Relaxed structures: YSc2In2N5

In YSc2In2N5, a fraction x of the In atoms was replaced by Al. Every composition used one cell of 20 atoms with 4 of these sites, and the atoms and the lattice relaxed.

Y2Sc4AlIn3N10 (C2), relaxed in PBEsol (VASP):
{"group": "C2", "cell": {"a": 5.578, "b": 16.27, "c": 5.575, "beta": 108.99}, "sites": [["Al", "2b", 0, 0.1051, 0.5], ["In", "2a", 0, 0.2027, 0], ["In", "2b", 0, 0.3068, 0.5], ["In", "2b", 0, 0.7028, 0.5], ["N", "4c", 0.2322, 0.1984, 0.7318], ["N", "4c", 0.2326, 0.1007, 0.2668], ["N", "4c", 0.2457, 0.003, 0.7428], ["N", "4c", 0.2466, 0.9114, 0.245], ["N", "4c", 0.2483, 0.3098, 0.2504], ["Sc", "2a", 0, 0.0049, 0], ["Sc", "2a", 0, 0.4067, 0], ["Sc", "2b", 0, 0.504, 0.5], ["Sc", "2b", 0, 0.9098, 0.5], ["Y", "2a", 0, 0.6029, 0], ["Y", "2a", 0, 0.8052, 0]]}

YSc2AlInN5 (C2/m), relaxed in PBEsol (VASP):
{"group": "C2/m", "cell": {"a": 5.511, "b": 16.047, "c": 5.503, "beta": 108.55}, "sites": [["Al", "4h", 0, 0.4013, 0.5], ["In", "2b", 0, 0.5, 0], ["In", "2c", 0, 0, 0.5], ["N", "4i", 0.2218, 0.5, 0.7213], ["N", "8j", 0.2335, 0.3952, 0.2657], ["N", "8j", 0.2438, 0.2996, 0.7448], ["Sc", "4g", 0, 0.2999, 0], ["Sc", "4h", 0, 0.2026, 0.5], ["Y", "4g", 0, 0.1003, 0]]}

Y2Sc4Al3InN10 (C2/m), relaxed in PBEsol (VASP):
{"group": "C2/m", "cell": {"a": 5.422, "b": 15.859, "c": 5.468, "beta": 108.6}, "sites": [["Al", "2c", 0, 0, 0.5], ["Al", "4h", 0, 0.405, 0.5], ["In", "2b", 0, 0.5, 0], ["N", "4i", 0.2398, 0.5, 0.7079], ["N", "8j", 0.2433, 0.2987, 0.7468], ["N", "8j", 0.2439, 0.4014, 0.2748], ["Sc", "4g", 0, 0.3002, 0], ["Sc", "4h", 0, 0.2007, 0.5], ["Y", "4g", 0, 0.0988, 0]]}

YSc2Al2N5 (C2/m), relaxed in r2SCAN (VASP):
{"group": "C2/m", "cell": {"a": 5.422, "b": 15.736, "c": 5.415, "beta": 109.2}, "sites": [["Al", "2b", 0, 0.5, 0], ["Al", "2c", 0, 0, 0.5], ["Al", "4h", 0, 0.4088, 0.5], ["N", "4i", 0.2255, 0.5, 0.7239], ["N", "8j", 0.2343, 0.4084, 0.2637], ["N", "8j", 0.2424, 0.2985, 0.7439], ["Sc", "4g", 0, 0.3026, 0], ["Sc", "4h", 0, 0.1998, 0.5], ["Y", "4g", 0, 0.0977, 0]]}

YSc2Al2N5 (C2/m), relaxed in PBEsol (VASP):
{"group": "C2/m", "cell": {"a": 5.398, "b": 15.654, "c": 5.392, "beta": 109.23}, "sites": [["Al", "2b", 0, 0.5, 0], ["Al", "2c", 0, 0, 0.5], ["Al", "4h", 0, 0.4072, 0.5], ["N", "4i", 0.2261, 0.5, 0.7245], ["N", "8j", 0.235, 0.4076, 0.2631], ["N", "8j", 0.2426, 0.2982, 0.7438], ["Sc", "4g", 0, 0.3022, 0], ["Sc", "4h", 0, 0.1995, 0.5], ["Y", "4g", 0, 0.0977, 0]]}
